Relaxed structures: FeIr8

Biaxial strain was applied to FeIr8 in the (001) plane. Positive strain is tensile. The atoms and the rest of the lattice relaxed, so that the only stress is the imposed one.

FeIr8 (I4/mmm), +1% biaxial strain in the (001) plane, spin-polarized, relaxed in r2SCAN:
{"group": "I4/mmm", "cell": {"a": 8.2, "c": 3.794}, "sites": [["Fe", "2a", 0, 0, 0], ["Ir", "8h", 0.1655, 0.1655, 0.5], ["Ir", "8i", 0, 0.3332, 0]]}

FeIr8 (I4/mmm), +1% biaxial strain in the (001) plane, spin-polarized, relaxed in PBEsol:
{"group": "I4/mmm", "cell": {"a": 8.143, "c": 3.771}, "sites": [["Fe", "2a", 0, 0, 0], ["Ir", "8h", 0.1646, 0.1646, 0.5], ["Ir", "8i", 0, 0.3322, 0]]}

FeIr8 (I4/mmm), +2% biaxial strain in the (001) plane, spin-polarized, relaxed in r2SCAN:
{"group": "I4/mmm", "cell": {"a": 8.281, "c": 3.763}, "sites": [["Fe", "2a", 0, 0, 0], ["Ir", "8h", 0.1654, 0.1654, 0.5], ["Ir", "8i", 0, 0.3338, 0]]}

FeIr8 (I4/mmm), +2% biaxial strain in the (001) plane, spin-polarized, relaxed in PBEsol:
{"group": "I4/mmm", "cell": {"a": 8.224, "c": 3.741}, "sites": [["Fe", "2a", 0, 0, 0], ["Ir", "8h", 0.1644, 0.1644, 0.5], ["Ir", "8i", 0, 0.3329, 0]]}

FeIr8 (I4/mmm), +3% biaxial strain in the (001) plane, spin-polarized, relaxed in r2SCAN:
{"group": "I4/mmm", "cell": {"a": 8.362, "c": 3.731}, "sites": [["Fe", "2a", 0, 0, 0], ["Ir", "8h", 0.1652, 0.1652, 0.5], ["Ir", "8i", 0, 0.3344, 0]]}

FeIr8 (I4/mmm), +3% biaxial strain in the (001) plane, spin-polarized, relaxed in PBEsol:
{"group": "I4/mmm", "cell": {"a": 8.304, "c": 3.71}, "sites": [["Fe", "2a", 0, 0, 0], ["Ir", "8h", 0.1642, 0.1642, 0.5], ["Ir", "8i", 0, 0.3336, 0]]}

FeIr8 (I4/mmm), +3% biaxial strain in the (001) plane, other dimensions held, spin-polarized, relaxed in r2SCAN:
{"group": "I4/mmm", "cell": {"a": 8.362, "c": 3.827}, "sites": [["Fe", "2a", 0, 0, 0], ["Ir", "8h", 0.1661, 0.1661, 0.5], ["Ir", "8i", 0, 0.334, 0]]}

FeIr8 (I4/mmm), +3% biaxial strain in the (001) plane, other dimensions held, spin-polarized, relaxed in PBEsol:
{"group": "I4/mmm", "cell": {"a": 8.304, "c": 3.802}, "sites": [["Fe", "2a", 0, 0, 0], ["Ir", "8h", 0.165, 0.165, 0.5], ["Ir", "8i", 0, 0.3332, 0]]}
